Relaxed structures: Ag7Cd

Biaxial strain was applied to Ag7Cd in the (010) plane. Positive strain is tensile. The atoms and the rest of the lattice relaxed, so that the only stress is the imposed one.

Ag7Cd (Cmmm), relaxed in PBEsol (VASP):
{"group": "Cmmm", "cell": {"a": 5.746, "b": 8.199, "c": 5.766}, "sites": [["Ag", "2a", 0, 0, 0], ["Ag", "2c", 0, 0.5, 0.5], ["Ag", "2d", 0, 0, 0.5], ["Ag", "8m", 0.25, 0.25, 0.2522], ["Cd", "2b", 0, 0.5, 0]]}

Ag7Cd (Cmmm), -2% biaxial strain in the (010) plane, relaxed in PBEsol (VASP):
{"group": "Cmmm", "cell": {"a": 5.631, "b": 8.417, "c": 5.65}, "sites": [["Ag", "2a", 0, 0, 0], ["Ag", "2c", 0, 0.5, 0.5], ["Ag", "2d", 0, 0, 0.5], ["Ag", "8m", 0.25, 0.25, 0.2518], ["Cd", "2b", 0, 0.5, 0]]}

Ag7Cd (Cmmm), -1% biaxial strain in the (010) plane, relaxed in PBEsol (VASP):
{"group": "Cmmm", "cell": {"a": 5.689, "b": 8.306, "c": 5.708}, "sites": [["Ag", "2a", 0, 0, 0], ["Ag", "2c", 0, 0.5, 0.5], ["Ag", "2d", 0, 0, 0.5], ["Ag", "8m", 0.25, 0.25, 0.252], ["Cd", "2b", 0, 0.5, 0]]}

Ag7Cd (Cmmm), +1% biaxial strain in the (010) plane, relaxed in PBEsol (VASP):
{"group": "Cmmm", "cell": {"a": 5.804, "b": 8.09, "c": 5.823}, "sites": [["Ag", "2a", 0, 0, 0], ["Ag", "2c", 0, 0.5, 0.5], ["Ag", "2d", 0, 0, 0.5], ["Ag", "8m", 0.25, 0.25, 0.2524], ["Cd", "2b", 0, 0.5, 0]]}

Ag7Cd (Cmmm), +2% biaxial strain in the (010) plane, relaxed in PBEsol (VASP):
{"group": "Cmmm", "cell": {"a": 5.861, "b": 7.958, "c": 5.881}, "sites": [["Ag", "2a", 0, 0, 0], ["Ag", "2c", 0, 0.5, 0.5], ["Ag", "2d", 0, 0, 0.5], ["Ag", "8m", 0.25, 0.25, 0.2527], ["Cd", "2b", 0, 0.5, 0]]}

Ag7Cd (Cmmm), +2% biaxial strain in the (010) plane, other dimensions held, relaxed in PBEsol (VASP):
{"group": "Cmmm", "cell": {"a": 5.861, "b": 8.2, "c": 5.881}, "sites": [["Ag", "2a", 0, 0, 0], ["Ag", "2c", 0, 0.5, 0.5], ["Ag", "2d", 0, 0, 0.5], ["Ag", "8m", 0.25, 0.25, 0.2527], ["Cd", "2b", 0, 0.5, 0]]}
